Relaxed structures: Li4OsH6

In Li4OsH6, one Os atom in 4 was replaced by Ru or Re. All runs used one cell of 44 atoms, in which the atoms and the lattice relaxed.

Li4OsH6 (R-3c), relaxed in r2SCAN:
{"group": "R-3c", "cell": {"a": 8.201, "c": 10.08}, "sites": [["H", "36f", 0.046, 0.1892, 0.4015], ["Li", "6a", 0, 0, 0.25], ["Li", "18e", 0, 0.4017, 0.25], ["Os", "6b", 0, 0, 0]]}

Li4OsH6 (R-3c), relaxed in PBEsol:
{"group": "R-3c", "cell": {"a": 8.12, "c": 10.007}, "sites": [["H", "36f", 0.0432, 0.1906, 0.401], ["Li", "6a", 0, 0, 0.25], ["Li", "18e", 0, 0.392, 0.25], ["Os", "6b", 0, 0, 0]]}

Ru substituting for Os in Li4OsH6 (R-3c), 1 in 4, relaxed in r2SCAN:
{"group": "R-3", "cell": {"a": 8.173, "c": 20.058}, "sites": [["H", "18f", 0.0437, 0.8546, 0.5495], ["H", "18f", 0.0443, 0.856, 0.0494], ["H", "18f", 0.0447, 0.1893, 0.7996], ["H", "18f", 0.0449, 0.1894, 0.2995], ["Li", "6c", 0, 0, 0.1244], ["Li", "6c", 0, 0, 0.375], ["Li", "18f", 0.0005, 0.6043, 0.1247], ["Li", "18f", 0.0009, 0.6033, 0.625], ["Os", "3b", 0, 0, 0.5], ["Os", "6c", 0, 0, 0.2499], ["Ru", "3a", 0, 0, 0]]}

Ru substituting for Os in Li4OsH6 (R-3c), 1 in 4, relaxed in PBEsol:
{"group": "R-3", "cell": {"a": 8.098, "c": 19.932}, "sites": [["H", "18f", 0.0416, 0.8511, 0.5497], ["H", "18f", 0.0419, 0.8525, 0.0495], ["H", "18f", 0.0424, 0.1907, 0.7998], ["H", "18f", 0.0427, 0.1909, 0.2997], ["Li", "6c", 0, 0, 0.1244], ["Li", "6c", 0, 0, 0.375], ["Li", "18f", 0.0005, 0.612, 0.1247], ["Li", "18f", 0.0009, 0.611, 0.6251], ["Os", "3b", 0, 0, 0.5], ["Os", "6c", 0, 0, 0.2499], ["Ru", "3a", 0, 0, 0]]}

Re substituting for Os in Li4OsH6 (R-3c), 1 in 4, spin-polarized, relaxed in r2SCAN:
{"group": "R-3", "cell": {"a": 8.188, "c": 20.117}, "sites": [["H", "18f", 0.0379, 0.1868, 0.5493], ["H", "18f", 0.0425, 0.8544, 0.7985], ["H", "18f", 0.0427, 0.8542, 0.3003], ["H", "18f", 0.0541, 0.195, 0.0521], ["Li", "6c", 0, 0, 0.1267], ["Li", "6c", 0, 0, 0.3755], ["Li", "18f", 0.0013, 0.3892, 0.1242], ["Li", "18f", 0.0048, 0.6175, 0.3754], ["Os", "3b", 0, 0, 0.5], ["Os", "6c", 0, 0, 0.2509], ["Re", "3a", 0, 0, 0]]}

Re substituting for Os in Li4OsH6 (R-3c), 1 in 4, spin-polarized, relaxed in PBEsol:
{"group": "R-3", "cell": {"a": 8.119, "c": 20.023}, "sites": [["H", "18f", 0.0371, 0.1886, 0.5494], ["H", "18f", 0.04, 0.8507, 0.7986], ["H", "18f", 0.0411, 0.8511, 0.3005], ["H", "18f", 0.0524, 0.1958, 0.0526], ["Li", "6c", 0, 0, 0.1267], ["Li", "6c", 0, 0, 0.3756], ["Li", "18f", 0.0013, 0.3836, 0.1241], ["Li", "18f", 0.0044, 0.6226, 0.3753], ["Os", "3b", 0, 0, 0.5], ["Os", "6c", 0, 0, 0.251], ["Re", "3a", 0, 0, 0]]}
